Relaxed structures: Ag2In

In Ag2In, a fraction x of the In atoms was replaced by Sn. Every composition used one cell of 12 atoms with 4 of these sites, and the atoms and the lattice relaxed.

Ag2In (Cmcm), relaxed in r2SCAN (our DFT code):
{"group": "Cmcm", "cell": {"a": 8.977, "b": 5.207, "c": 4.861}, "sites": [["Ag", "8g", 0.1706, 0.1735, 0.75], ["In", "4c", 0, 0.3122, 0.25]]}

Ag2In (Cmcm), relaxed in BEEF-vdW (VASP):
{"group": "Cmcm", "cell": {"a": 9.26, "b": 5.319, "c": 4.986}, "sites": [["Ag", "8g", 0.1716, 0.1745, 0.75], ["In", "4c", 0, 0.3098, 0.25]]}

Ag8In3Sn (Imm2), relaxed in PBEsol (our DFT code):
{"group": "Imm2", "cell": {"a": 8.916, "b": 9.654, "c": 5.16}, "sites": [["Ag", "4c", 0.17, 0, 0.1748], ["Ag", "4c", 0.1716, 0.5, 0.1756], ["Ag", "8e", 0.172, 0.2487, 0.8261], ["In", "2a", 0, 0, 0.6897], ["In", "4d", 0, 0.2486, 0.3071], ["Sn", "2b", 0, 0.5, 0.6907]]}

Ag4InSn (Amm2), relaxed in r2SCAN (our DFT code):
{"group": "Amm2", "cell": {"a": 4.89, "b": 9.057, "c": 5.239}, "sites": [["Ag", "4d", 0, 0.174, 0.1704], ["Ag", "4e", 0.5, 0.1722, 0.8282], ["In", "2a", 0, 0, 0.6908], ["Sn", "2b", 0.5, 0, 0.312]]}

Ag4InSn (Amm2), relaxed in PBEsol (our DFT code):
{"group": "Amm2", "cell": {"a": 4.861, "b": 8.918, "c": 5.168}, "sites": [["Ag", "4d", 0, 0.1713, 0.825], ["Ag", "4e", 0.5, 0.173, 0.1735], ["In", "2b", 0.5, 0, 0.6937], ["Sn", "2a", 0, 0, 0.3091]]}

Ag4InSn (Amm2), relaxed in BEEF-vdW (VASP):
{"group": "Amm2", "cell": {"a": 5.027, "b": 9.292, "c": 5.336}, "sites": [["Ag", "4d", 0, 0.1724, 0.828], ["Ag", "4e", 0.5, 0.1739, 0.1708], ["In", "2b", 0.5, 0, 0.6912], ["Sn", "2a", 0, 0, 0.3113]]}

Ag4InSn (Amm2), relaxed in HSE06 (our DFT code):
{"group": "Amm2", "cell": {"a": 4.913, "b": 9.1, "c": 5.262}, "sites": [["Ag", "4d", 0, 0.1728, 0.172], ["Ag", "4e", 0.5, 0.1719, 0.8268], ["In", "2a", 0, 0, 0.6903], ["Sn", "2b", 0.5, 0, 0.3121]]}

Ag8InSn3 (Imm2), relaxed in PBEsol (our DFT code):
{"group": "Imm2", "cell": {"a": 8.89, "b": 9.929, "c": 5.123}, "sites": [["Ag", "4c", 0.1711, 0, 0.8254], ["Ag", "4c", 0.1732, 0.5, 0.8258], ["Ag", "8e", 0.1718, 0.2485, 0.1745], ["In", "2a", 0, 0, 0.3074], ["Sn", "2b", 0, 0.5, 0.3092], ["Sn", "4d", 0, 0.2482, 0.6915]]}

Ag2Sn (Cmcm), relaxed in BEEF-vdW (VASP):
{"group": "Cmcm", "cell": {"a": 9.191, "b": 5.338, "c": 5.166}, "sites": [["Ag", "8g", 0.1722, 0.1764, 0.75], ["Sn", "4c", 0, 0.3052, 0.25]]}

Ag2Sn (Cmcm), relaxed in HSE06 (our DFT code):
{"group": "Cmcm", "cell": {"a": 8.957, "b": 5.132, "c": 5.216}, "sites": [["Ag", "8g", 0.1709, 0.1736, 0.75], ["Sn", "4c", 0, 0.3187, 0.25]]}
